Relaxed structures: Sr2In3Bi2

Films of Sr2In3Bi2 with (100) faces were cut to different thicknesses. Each has the bulk's composition, and bare surfaces. Indices refer to the conventional cell of the ordered crystal (C2/m). The in-plane lattice was held at the bulk's, and all atoms relaxed.

Sr2In3Bi2 (C2/m), relaxed in r2SCAN:
{"group": "C2/m", "cell": {"a": 11.822, "b": 5.284, "c": 7.443, "beta": 103.29}, "sites": [["Bi", "4i", 0.1633, 0.5, 0.2466], ["In", "2a", 0, 0, 0], ["In", "4i", 0.0956, 0, 0.406], ["Sr", "4i", 0.1358, 0.5, 0.7621]]}

The (100) surface of Sr2In3Bi2 (C2/m), 5.6 Å film, relaxed in r2SCAN:
7
Lattice="5.2838 0 0 0 7.4431 0 0 0 16.6779" pbc="T T F"
Bi 0 4.38 6.296
Sr 0 0.596 6.932
In 2.642 3.234 7.307
In 2.642 5.958 8.339
In 2.642 1.239 9.371
Sr 0 3.877 9.746
Bi 0 0.093 10.382

The (100) surface of Sr2In3Bi2 (C2/m), 5.6 Å film, relaxed in PBEsol:
7
Lattice="5.2186 0 0 0 7.4389 0 0 0 16.6779" pbc="T T F"
Bi 0 4.444 6.332
Sr 0 0.613 6.952
In 2.609 3.194 7.266
In 2.609 5.955 8.339
In 2.609 1.276 9.412
Sr 0 3.858 9.726
Bi 0 0.026 10.346

The (100) surface of Sr2In3Bi2 (C2/m), 11.2 Å film, relaxed in r2SCAN:
14
Lattice="5.2838 0 0 0 7.4431 0 0 0 22.2843" pbc="T T F"
Bi 0 4.033 6.339
In 2.642 2.382 6.547
Sr 0 0.166 6.868
In 2.642 5.348 7.707
In 2.642 1.211 9.391
Sr 0 3.701 9.772
Bi 0 7.21 10.251
Bi 2.642 3.221 12.033
Sr 2.642 6.731 12.513
In 0 1.778 12.893
In 0 5.084 14.577
Sr 2.642 2.823 15.417
In 0 0.606 15.738
Bi 2.642 6.399 15.945

The (100) surface of Sr2In3Bi2 (C2/m), 16.8 Å film, relaxed in r2SCAN:
21
Lattice="5.2838 0 0 0 7.4431 0 0 0 27.8907" pbc="T T F"
Bi 0 4.188 6.374
In 2.642 2.604 6.53
Sr 0 0.292 6.766
In 2.642 5.395 7.877
In 2.642 0.871 9.08
Sr 0 3.535 9.77
Bi 0 7.127 10.231
Bi 2.642 3.077 12.056
Sr 2.642 6.561 12.444
In 0 1.665 12.804
In 0 4.473 13.945
In 0 7.281 15.087
Sr 2.642 2.386 15.447
Bi 2.642 5.87 15.835
Bi 0 1.82 17.66
Sr 0 5.412 18.121
In 2.642 0.633 18.811
In 2.642 3.551 20.013
Sr 0 1.212 21.124
In 2.642 6.343 21.361
Bi 0 4.759 21.517

The (100) surface of Sr2In3Bi2 (C2/m), 16.8 Å film, relaxed in PBEsol:
21
Lattice="5.2186 0 0 0 7.4389 0 0 0 27.8907" pbc="T T F"
In 2.609 2.78 6.643
Bi 0 4.416 6.579
Sr 0 0.499 6.941
In 2.609 5.644 8.306
In 2.609 1.292 9.313
Sr 0 3.756 9.914
Bi 0 7.274 10.271
Bi 2.609 3.125 12.11
Sr 2.609 6.601 12.427
In 0 1.664 12.824
In 0 4.471 13.945
In 0 7.277 15.067
Sr 2.609 2.34 15.464
Bi 2.609 5.816 15.781
Bi 0 1.668 17.62
Sr 0 5.186 17.976
In 2.609 0.21 18.577
In 2.609 3.297 19.584
Sr 0 1.004 20.95
In 2.609 6.161 21.247
Bi 0 4.525 21.312
